Relaxed structures: Ag2PbGeO4

In Ag2PbGeO4 at 4 GPa, every Ge atom was replaced by Si, Ti or Sn. Each began in the structure of Ag2PbGeO4, and the atoms and the lattice relaxed at 4 GPa within its symmetry.

Ag2PbSiO4 (P-3m1), at 4 GPa, relaxed in LDA:
{"group": "P-3m1", "cell": {"a": 2.91, "c": 14.478}, "sites": [["Ag", "2d", "1/3", "2/3", 0.2461], ["O", "2d", "1/3", "2/3", 0.0566], ["O", "2d", "1/3", "2/3", 0.4052], ["Pb", "1b", 0, 0, 0.5], ["Si", "1a", 0, 0, 0]]}

Ag2PbTiO4 (P-3m1), at 4 GPa, spin-polarized, relaxed in LDA:
{"group": "P-3m1", "cell": {"a": 3.128, "c": 12.744}, "sites": [["Ag", "2d", "1/3", "2/3", 0.2336], ["O", "2d", "1/3", "2/3", 0.0724], ["O", "2d", "1/3", "2/3", 0.3894], ["Pb", "1b", 0, 0, 0.5], ["Ti", "1a", 0, 0, 0]]}

Ag2PbSnO4 (P-3m1), at 4 GPa, relaxed in LDA:
{"group": "P-3m1", "cell": {"a": 3.35, "c": 12.639}, "sites": [["Ag", "2d", "1/3", "2/3", 0.2427], ["O", "2d", "1/3", "2/3", 0.0796], ["O", "2d", "1/3", "2/3", 0.3995], ["Pb", "1b", 0, 0, 0.5], ["Sn", "1a", 0, 0, 0]]}
